Relaxed structures: Co3Pt2Ni3

Biaxial strain was applied to Co3Pt2Ni3 in the (001) plane. Positive strain is tensile. The atoms and the rest of the lattice relaxed, so that the only stress is the imposed one.

Co3Pt2Ni3 (P-4m2), -2% biaxial strain in the (001) plane, spin-polarized, relaxed in PBEsol (VASP):
{"group": "P-4m2", "cell": {"a": 3.539, "c": 7.335}, "sites": [["Co", "1b", 0.5, 0.5, 0], ["Co", "2g", 0, 0.5, 0.7511], ["Ni", "1c", 0.5, 0.5, 0.5], ["Ni", "2g", 0, 0.5, 0.2482], ["Pt", "1a", 0, 0, 0], ["Pt", "1d", 0, 0, 0.5]]}

Co3Pt2Ni3 (P-4m2), -1% biaxial strain in the (001) plane, spin-polarized, relaxed in PBEsol (VASP):
{"group": "P-4m2", "cell": {"a": 3.575, "c": 7.248}, "sites": [["Co", "1b", 0.5, 0.5, 0], ["Co", "2g", 0, 0.5, 0.7515], ["Ni", "1c", 0.5, 0.5, 0.5], ["Ni", "2g", 0, 0.5, 0.2483], ["Pt", "1a", 0, 0, 0], ["Pt", "1d", 0, 0, 0.5]]}

Co3Pt2Ni3 (P-4m2), +1% biaxial strain in the (001) plane, spin-polarized, relaxed in PBEsol (VASP):
{"group": "P-4m2", "cell": {"a": 3.648, "c": 7.084}, "sites": [["Co", "1b", 0.5, 0.5, 0], ["Co", "2g", 0, 0.5, 0.7523], ["Ni", "1c", 0.5, 0.5, 0.5], ["Ni", "2g", 0, 0.5, 0.2485], ["Pt", "1a", 0, 0, 0], ["Pt", "1d", 0, 0, 0.5]]}

Co3Pt2Ni3 (P-4m2), +2% biaxial strain in the (001) plane, spin-polarized, relaxed in PBEsol (VASP):
{"group": "P-4m2", "cell": {"a": 3.684, "c": 7.004}, "sites": [["Co", "1b", 0.5, 0.5, 0], ["Co", "2g", 0, 0.5, 0.7526], ["Ni", "1c", 0.5, 0.5, 0.5], ["Ni", "2g", 0, 0.5, 0.2486], ["Pt", "1a", 0, 0, 0], ["Pt", "1d", 0, 0, 0.5]]}

Co3Pt2Ni3 (P-4m2), +2% biaxial strain in the (001) plane, other dimensions held, spin-polarized, relaxed in PBEsol (VASP):
{"group": "P-4m2", "cell": {"a": 3.684, "c": 7.166}, "sites": [["Co", "1b", 0.5, 0.5, 0], ["Co", "2g", 0, 0.5, 0.7525], ["Ni", "1c", 0.5, 0.5, 0.5], ["Ni", "2g", 0, 0.5, 0.2484], ["Pt", "1a", 0, 0, 0], ["Pt", "1d", 0, 0, 0.5]]}
